Relaxed structures: PbCdZnSe3

In PbCdZnSe3, every Cd atom was replaced by Be, Mg, Sn or Hg. Each began in the structure of PbCdZnSe3, and the atoms and the lattice relaxed within its symmetry.

PbCdZnSe3 (P3m1), unstable to distortion according to a learned potential, relaxed in PBEsol (Quantum ESPRESSO):
{"group": "P3m1", "cell": {"a": 4.188, "c": 11.409}, "sites": [["Cd", "1c", "2/3", "1/3", 0.3532], ["Pb", "1a", 0, 0, 0.9871], ["Se", "1a", 0, 0, 0.7092], ["Se", "1b", "1/3", "2/3", 0.4325], ["Se", "1c", "2/3", "1/3", 0.1184], ["Zn", "1b", "1/3", "2/3", 0.6496]]}

PbCdZnSe3 (P3m1), unstable to distortion according to a learned potential, relaxed in r2SCAN (VASP):
{"group": "P3m1", "cell": {"a": 4.222, "c": 11.542}, "sites": [["Cd", "1c", "2/3", "1/3", 0.354], ["Pb", "1a", 0, 0, 0.9882], ["Se", "1a", 0, 0, 0.708], ["Se", "1b", "1/3", "2/3", 0.4322], ["Se", "1c", "2/3", "1/3", 0.1187], ["Zn", "1b", "1/3", "2/3", 0.6489]]}

PbCdZnSe3 (P3m1), unstable to distortion according to a learned potential, relaxed in AM05 (SIESTA):
{"group": "P3m1", "cell": {"a": 4.229, "c": 11.366}, "sites": [["Cd", "1c", "2/3", "1/3", 0.3552], ["Pb", "1a", 0, 0, 0.9857], ["Se", "1a", 0, 0, 0.7074], ["Se", "1b", "1/3", "2/3", 0.4322], ["Se", "1c", "2/3", "1/3", 0.1184], ["Zn", "1b", "1/3", "2/3", 0.651]]}

PbBeZnSe3 (P3m1), unstable to distortion according to a learned potential, relaxed in PBEsol (Quantum ESPRESSO):
{"group": "P3m1", "cell": {"a": 3.894, "c": 11.105}, "sites": [["Be", "1c", "2/3", "1/3", 0.3555], ["Pb", "1a", 0, 0, 0.9995], ["Se", "1a", 0, 0, 0.7082], ["Se", "1b", "1/3", "2/3", 0.4053], ["Se", "1c", "2/3", "1/3", 0.1499], ["Zn", "1b", "1/3", "2/3", 0.6316]]}

PbBeZnSe3 (P3m1), unstable to distortion according to a learned potential, relaxed in r2SCAN (VASP):
{"group": "P3m1", "cell": {"a": 3.923, "c": 11.232}, "sites": [["Be", "1c", "2/3", "1/3", 0.3556], ["Pb", "1a", 0, 0, 0.0011], ["Se", "1a", 0, 0, 0.7063], ["Se", "1b", "1/3", "2/3", 0.4055], ["Se", "1c", "2/3", "1/3", 0.1496], ["Zn", "1b", "1/3", "2/3", 0.6319]]}

PbMgZnSe3 (P3m1), unstable to distortion according to a learned potential, relaxed in PBEsol (Quantum ESPRESSO):
{"group": "P3m1", "cell": {"a": 4.151, "c": 11.331}, "sites": [["Mg", "1c", "2/3", "1/3", 0.356], ["Pb", "1a", 0, 0, 0.9893], ["Se", "1a", 0, 0, 0.7092], ["Se", "1b", "1/3", "2/3", 0.4258], ["Se", "1c", "2/3", "1/3", 0.1241], ["Zn", "1b", "1/3", "2/3", 0.6456]]}

PbMgZnSe3 (P3m1), unstable to distortion according to a learned potential, relaxed in r2SCAN (VASP):
{"group": "P3m1", "cell": {"a": 4.168, "c": 11.422}, "sites": [["Mg", "1c", "2/3", "1/3", 0.357], ["Pb", "1a", 0, 0, 0.9912], ["Se", "1a", 0, 0, 0.7076], ["Se", "1b", "1/3", "2/3", 0.4239], ["Se", "1c", "2/3", "1/3", 0.1263], ["Zn", "1b", "1/3", "2/3", 0.644]]}

PbSnZnSe3 (P3m1), unstable to distortion according to a learned potential, relaxed in HSE06 (VASP):
{"group": "P3m1", "cell": {"a": 4.05, "c": 13.878}, "sites": [["Pb", "1a", 0, 0, 0.9778], ["Se", "1a", 0, 0, 0.7042], ["Se", "1b", "1/3", "2/3", 0.4617], ["Se", "1c", "2/3", "1/3", 0.0901], ["Sn", "1c", "2/3", "1/3", 0.3547], ["Zn", "1b", "1/3", "2/3", 0.6615]]}

PbSnZnSe3 (P3m1), unstable to distortion according to a learned potential, relaxed in PBEsol (Quantum ESPRESSO):
{"group": "P3m1", "cell": {"a": 4.018, "c": 13.139}, "sites": [["Pb", "1a", 0, 0, 0.9746], ["Se", "1a", 0, 0, 0.7101], ["Se", "1b", "1/3", "2/3", 0.4624], ["Se", "1c", "2/3", "1/3", 0.0957], ["Sn", "1c", "2/3", "1/3", 0.347], ["Zn", "1b", "1/3", "2/3", 0.6601]]}

PbSnZnSe3 (P3m1), unstable to distortion according to a learned potential, relaxed in r2SCAN (VASP):
{"group": "P3m1", "cell": {"a": 4.034, "c": 13.799}, "sites": [["Pb", "1a", 0, 0, 0.9756], ["Se", "1a", 0, 0, 0.7041], ["Se", "1b", "1/3", "2/3", 0.4642], ["Se", "1c", "2/3", "1/3", 0.0901], ["Sn", "1c", "2/3", "1/3", 0.3551], ["Zn", "1b", "1/3", "2/3", 0.661]]}

PbHgZnSe3 (P3m1), unstable to distortion according to a learned potential, relaxed in PBEsol (Quantum ESPRESSO):
{"group": "P3m1", "cell": {"a": 4.215, "c": 11.421}, "sites": [["Hg", "1c", "2/3", "1/3", 0.3542], ["Pb", "1a", 0, 0, 0.9874], ["Se", "1a", 0, 0, 0.7077], ["Se", "1b", "1/3", "2/3", 0.4333], ["Se", "1c", "2/3", "1/3", 0.1169], ["Zn", "1b", "1/3", "2/3", 0.6506]]}

PbHgZnSe3 (P3m1), unstable to distortion according to a learned potential, relaxed in r2SCAN (VASP):
{"group": "P3m1", "cell": {"a": 4.24, "c": 11.579}, "sites": [["Hg", "1c", "2/3", "1/3", 0.3552], ["Pb", "1a", 0, 0, 0.9885], ["Se", "1a", 0, 0, 0.7062], ["Se", "1b", "1/3", "2/3", 0.4333], ["Se", "1c", "2/3", "1/3", 0.1172], ["Zn", "1b", "1/3", "2/3", 0.6496]]}

PbHgZnSe3 (P3m1), unstable to distortion according to a learned potential, relaxed in AM05 (SIESTA):
{"group": "P3m1", "cell": {"a": 4.264, "c": 11.283}, "sites": [["Hg", "1c", "2/3", "1/3", 0.3575], ["Pb", "1a", 0, 0, 0.986], ["Se", "1a", 0, 0, 0.7052], ["Se", "1b", "1/3", "2/3", 0.4318], ["Se", "1c", "2/3", "1/3", 0.1172], ["Zn", "1b", "1/3", "2/3", 0.6524]]}

PbMgZnSe3 (P3m1), held on the lattice of PbCdZnSe3, relaxed in HSE06 (VASP):
{"group": "P3m1", "cell": {"a": 4.244, "c": 11.538}, "sites": [["Mg", "1c", "2/3", "1/3", 0.3577], ["Pb", "1a", 0, 0, 0.9946], ["Se", "1a", 0, 0, 0.707], ["Se", "1b", "1/3", "2/3", 0.422], ["Se", "1c", "2/3", "1/3", 0.1247], ["Zn", "1b", "1/3", "2/3", 0.644]]}

PbMgZnSe3 (P3m1), held on the lattice of PbCdZnSe3, relaxed in PBEsol (Quantum ESPRESSO):
{"group": "P3m1", "cell": {"a": 4.188, "c": 11.409}, "sites": [["Mg", "1c", "2/3", "1/3", 0.3565], ["Pb", "1a", 0, 0, 0.9908], ["Se", "1a", 0, 0, 0.7084], ["Se", "1b", "1/3", "2/3", 0.4253], ["Se", "1c", "2/3", "1/3", 0.1238], ["Zn", "1b", "1/3", "2/3", 0.6452]]}

PbMgZnSe3 (P3m1), held on the lattice of PbCdZnSe3, relaxed in r2SCAN (VASP):
{"group": "P3m1", "cell": {"a": 4.222, "c": 11.542}, "sites": [["Mg", "1c", "2/3", "1/3", 0.3578], ["Pb", "1a", 0, 0, 0.9934], ["Se", "1a", 0, 0, 0.7062], ["Se", "1b", "1/3", "2/3", 0.4231], ["Se", "1c", "2/3", "1/3", 0.1258], ["Zn", "1b", "1/3", "2/3", 0.6436]]}
